LaMn2C (P6222)

The starting structure is that of LaPt2B (P6222), with Pt replaced by Mn, and B replaced by C.

VASP relaxed the atoms and the lattice in PBE, with PBE PAW potentials (C, Mn_pv, La), a 520 eV cutoff, Gaussian smearing of 0.1 eV and 6×6×4 k-points along the computed cell's own vectors. The spins are collinear and spin–orbit coupling is left out, so no moment has an orbital part. An atom's moment is the part within a sphere round it, so the atoms' moments needn't add up to the cell's. In a test, such moments on V to Ni lay typically 0.2 to 0.4 μB from measured ordered moments. In a test, a search of spin orders like the one below ended with antiparallel spins for three in four known antiferromagnets, and with parallel ones for seven in eight ferromagnets.

Computing times, on virtual CPUs of a shared Intel Xeon server
Method | k-points | Work | Runs | Total CPU time
PBE (VASP) | 6×6×4 | 1 cell of 12 atoms, relaxed | 7 | 4 h
A total includes any relaxation, mostly from another method's geometry, and further runs for band edges, spin states, other properties or references, whose cells and meshes can differ.

The PBE formation energy is against the pure elements, each relaxed by the same method, and has no fitted corrections. In a test on known compounds, such values lay typically 0.05 eV per atom from measured enthalpies, and over 0.18 in one case of ten.

The crystal is hexagonal (P6222). Its 12-atom cell in fractional coordinates:
a, b, c = 5.188, 5.188, 7.796 Å; α, β, γ = 90°, 90°, 120°
C 0 0.5 0.1667
C 0.5 0.5 0.8333
C 0.5 0 0.5
Mn 0.3004 0.1502 0.6667
Mn 0.1502 0.8498 0.3333
Mn 0.8498 0.6996 0
Mn 0.8498 0.1502 0.3333
Mn 0.1502 0.3004 0
Mn 0.6996 0.8498 0.6667
La 0.5 0.5 0.3333
La 0 0.5 0.6667
La 0.5 0 0

Spin moments in μB, in the same order of atoms:
PBE: −0.14 −0.14 −0.14 2.52 2.52 2.52 2.52 2.52 2.52 −0.08 −0.08 −0.08

Net spin moment of the 12-atom cell: PBE gives 14.62 μB
Formation energy: PBE gives 0.154 eV/atom
Volume: PBE gives 15.15 Å³ per atom

In PBE the state given has parallel spins, and no gap or one of under 0.1 eV. Its spins started with sizes of 4 μB on Mn. The crystal was first relaxed from a start with parallel spins, and two other patterns of signs were then tried at that geometry. The first state is the one given. The nearest other had antiparallel spins that cancel, and lay 40 meV per atom of Mn above it. An order that wasn't tried may lie lower. The relaxation kept the symmetry of the atoms and their starting spins. Any distortions of under 0.02 Å were then averaged out.

As the formation energy is positive, the crystal is unstable against its elements in this method.